Crystal record: Ag4ZnCdSi2S4Se4 (P1)

Ag4ZnCdSi2S4Se4 was derived from Ag2HgSiS2Se2 (C2) by replacing Hg by Zn, then replacing 50% of the Zn by Cd in an ordered pattern.

Method
Structure relaxed by HSE06 in the program VASP. Relaxed separately: r2SCAN (VASP).

Computing times, on virtual CPUs of a shared Intel Xeon server
Method | k-points | One run
HSE06 (VASP) | 2×2×2 | 5.8 min on 8 CPUs
r2SCAN (VASP) | 4×4×4 | 4.7 min on 8 CPUs
rSCAN (VASP) | 4×4×4 | 7 min on 8 CPUs
HLE17 (VASP) | 4×4×4 | 5.2 min on 8 CPUs
HSE12s (VASP) | 2×2×2 | 2.5 min on 16 CPUs
One run is the wall time to compute the 16-atom cell from scratch, at fixed geometry with those k-points, plus any analysis of its bands, orbitals and charges, which differs between methods. Semilocal runs correct the energies, forces and stresses of HSE06 (VASP) for a coarse k-mesh, and a single run's time leaves them out.

The formation energy's elemental references include the S8 molecule. The HSE06 k-mesh is coarse, which can put its gap about 0.05 eV off.

Structure
The crystal is triclinic (P1). Its primitive cell in extended XYZ format, in Å:
16
Lattice="-6.6275 -2.7738 -0.1939 -4.2051 2.7745 -5.1898 2.4266 -5.5562 -5.0026" pbc="T T T"
Si -5.35 -2.674 -2.658
Si -3.053 -2.682 -7.729
S -3.674 -1.493 -3.213
S -7.994 -4.258 -8.499
S -7.028 -1.464 -2.065
S -4.741 -1.516 -7.187
Se -2.362 -4.006 -5.981
Se -8.834 -1.194 -6.117
Se -3.792 -3.966 -9.452
Se -6.023 -4.012 -4.412
Ag -5.823 -5.564 -8.781
Ag -1.534 -2.757 -3.785
Ag -2.619 0.119 -1.514
Ag -6.844 -2.881 -6.688
Cd -4.226 0.022 -5.207
Zn -4.184 -5.559 -5.185

Properties
Property | Method and value
Band gap (eV) | HSE06 gives 1.79, r2SCAN gives 1.13
Formation energy (eV/atom) | HSE06 gives −0.514, r2SCAN gives −0.500
Volume per atom (Å³) | HSE06 gives 23.32, r2SCAN gives 23.02

In HSE06 the gap is nearly direct in this ordered cell. PBEsol in the program VASP disagrees on the band gap, giving 0.66 eV.

Stability
At 0 K, the machine-learned potential MACE-MPA-0 finds no imaginary vibration at the zone centre. Its HSE06 energy of mixing from Ag2ZnSiS2Se2 and Ag2CdSiS2Se2 in the C2 structure is +4 meV/atom.